Relaxed structures: VMn3O8

Biaxial strain was applied to VMn3O8 in the (010) plane. Positive strain is tensile. Indices refer to the conventional cell of the ordered crystal (Pmmm). On the tetragonal axes of the simpler crystal in which V and Mn aren't told apart, (010) is of the type {110}. The atoms and the rest of the lattice relaxed, so that the only stress is the imposed one.

VMn3O8 (Pmmm), +0.5% biaxial strain in the (010) plane, spin-polarized, relaxed in PBE (Quantum ESPRESSO):
{"group": "Pmmm", "cell": {"a": 2.876, "b": 6.302, "c": 6.385}, "sites": [["Mn", "1a", 0, 0, 0], ["Mn", "1d", 0.5, 0, 0.5], ["Mn", "1g", 0, 0.5, 0.5], ["O", "2o", 0.5, 0.1973, 0], ["O", "2p", 0.5, 0.3044, 0.5], ["O", "2q", 0, 0, 0.3037], ["O", "2r", 0, 0.5, 0.1956], ["V", "1f", 0.5, 0.5, 0]]}

VMn3O8 (Pmmm), +1% biaxial strain in the (010) plane, spin-polarized, relaxed in PBE (Quantum ESPRESSO):
{"group": "Pmmm", "cell": {"a": 2.89, "b": 6.291, "c": 6.417}, "sites": [["Mn", "1a", 0, 0, 0], ["Mn", "1d", 0.5, 0, 0.5], ["Mn", "1g", 0, 0.5, 0.5], ["O", "2o", 0.5, 0.197, 0], ["O", "2p", 0.5, 0.3047, 0.5], ["O", "2q", 0, 0, 0.3042], ["O", "2r", 0, 0.5, 0.1949], ["V", "1f", 0.5, 0.5, 0]]}

VMn3O8 (Pmmm), +1.5% biaxial strain in the (010) plane, spin-polarized, relaxed in PBE (Quantum ESPRESSO) (doubtful):
{"group": "Pmmm", "cell": {"a": 2.904, "b": 6.28, "c": 6.449}, "sites": [["Mn", "1a", 0, 0, 0], ["Mn", "1d", 0.5, 0, 0.5], ["Mn", "1g", 0, 0.5, 0.5], ["O", "2o", 0.5, 0.1966, 0], ["O", "2p", 0.5, 0.3051, 0.5], ["O", "2q", 0, 0, 0.3048], ["O", "2r", 0, 0.5, 0.1942], ["V", "1f", 0.5, 0.5, 0]]}

VMn3O8 (Pmmm), +1.5% biaxial strain in the (010) plane, other dimensions held, spin-polarized, relaxed in PBE (Quantum ESPRESSO) (doubtful):
{"group": "Pmmm", "cell": {"a": 2.904, "b": 6.313, "c": 6.449}, "sites": [["Mn", "1a", 0, 0, 0], ["Mn", "1d", 0.5, 0, 0.5], ["Mn", "1g", 0, 0.5, 0.5], ["O", "2o", 0.5, 0.1967, 0], ["O", "2p", 0.5, 0.3052, 0.5], ["O", "2q", 0, 0, 0.3049], ["O", "2r", 0, 0.5, 0.1941], ["V", "1f", 0.5, 0.5, 0]]}
